Crystal record: MgCdSi2S6 (R3)

This crystal was built from ZnSiO3 (R-3) by replacing O by S, then replacing Zn by Mg, then replacing 50% of the Mg by Cd in an ordered pattern.

How was it computed?
Our DFT code relaxed the cell in r2SCAN, with our DFT code's soft PAW datasets, plane waves to 500 eV, Gaussian smearing of 0.02 eV. That geometry also served for the hybrid HSE06 (our DFT code). A copy was also relaxed with PBEsol (our DFT code).

Computing times, on virtual CPUs of a shared AMD EPYC server
Method | k-points | One run
r2SCAN (our DFT code) | 6×6×6 | 90 s on 1 CPU
PBEsol (our DFT code) | 6×6×6 | 54 s on 1 CPU
r2SCAN+D3(BJ)-ATM (our DFT code) | 6×6×6 | 53 s on 1 CPU
mBEEF (VASP) | 6×6×6 | not given
DSH (VASP) | 3×3×3 | not given
HSE06 (our DFT code) | 3×3×3 | 49 s on 1 CPU
One run is the wall time to compute the 10-atom cell from scratch, at fixed geometry with those k-points, plus any analysis of its bands, orbitals and charges, which differs between methods. One run of DSH (VASP) leaves out the run for its permittivity.

The formation energy's elemental references include the S8 molecule.

What does the calculation predict?
Band gap (eV): r2SCAN gives 1.79, HSE06 gives 2.35, PBEsol gives 1.32
Formation energy (eV/atom): r2SCAN gives −0.798, PBEsol gives −0.738
Volume per atom (Å³): r2SCAN gives 18.44, PBEsol gives 18.12
Mean static permittivity: r2SCAN gives 15.8, PBEsol gives 16.5
Bulk modulus (GPa): PBEsol gives 85
Harmonic-mean electron mass (m_e): r2SCAN gives 0.520, PBEsol gives 0.479

In r2SCAN the gap is indirect; the valence edge is mainly S p; the conduction edge is mainly S p and Si s.

What is known of its stability?
At 0 K, r2SCAN finds no imaginary vibration at the zone centre. Its r2SCAN energy of mixing from MgSiS3 and CdSiS3 in the R-3 structure is +4 meV/atom.

Where are the atoms?
data_MgCdSi2S6
_symmetry_space_group_name_H-M 'R3'
_symmetry_Int_Tables_number 146
_cell_length_a 6.07
_cell_length_b 6.07
_cell_length_c 17.343
_cell_angle_alpha 90
_cell_angle_beta 90
_cell_angle_gamma 120
loop_
_atom_site_label
_atom_site_fract_x
_atom_site_fract_y
_atom_site_fract_z
S1 0.03 0.3221 0.2593
S2 0.619 0.0122 0.0772
Si1 0 0 0.3374
Si2 0 0 0.6615
Cd1 0 0 0.1317
Mg1 0 0 0.86